Relaxed structures: Y2MnFeO6

Hydrostatic pressure was applied to Y2MnFeO6. The atoms and the lattice relaxed at each pressure.

Y2MnFeO6 (P-6m2), at 4 GPa, spin-polarized, not the ground state, relaxed in PBEsol:
{"group": "P-6m2", "cell": {"a": 3.538, "c": 11.038}, "sites": [["Fe", "1c", "1/3", "2/3", 0], ["Mn", "1f", "2/3", "1/3", 0.5], ["O", "1a", 0, 0, 0], ["O", "1b", 0, 0, 0.5], ["O", "2h", "1/3", "2/3", 0.1659], ["O", "2i", "2/3", "1/3", 0.3335], ["Y", "2g", 0, 0, 0.2479]]}

Y2MnFeO6 (P-6m2), at 8 GPa, spin-polarized, not the ground state, relaxed in PBEsol:
{"group": "P-6m2", "cell": {"a": 3.518, "c": 10.914}, "sites": [["Fe", "1c", "1/3", "2/3", 0], ["Mn", "1f", "2/3", "1/3", 0.5], ["O", "1a", 0, 0, 0], ["O", "1b", 0, 0, 0.5], ["O", "2h", "1/3", "2/3", 0.1654], ["O", "2i", "2/3", "1/3", 0.3324], ["Y", "2g", 0, 0, 0.2476]]}

Y2MnFeO6 (P-6m2), at 16 GPa, spin-polarized, not the ground state, relaxed in PBEsol:
{"group": "P-6m2", "cell": {"a": 3.461, "c": 10.826}, "sites": [["Fe", "1c", "1/3", "2/3", 0], ["Mn", "1f", "2/3", "1/3", 0.5], ["O", "1a", 0, 0, 0], ["O", "1b", 0, 0, 0.5], ["O", "2h", "1/3", "2/3", 0.1646], ["O", "2i", "2/3", "1/3", 0.3325], ["Y", "2g", 0, 0, 0.2474]]}
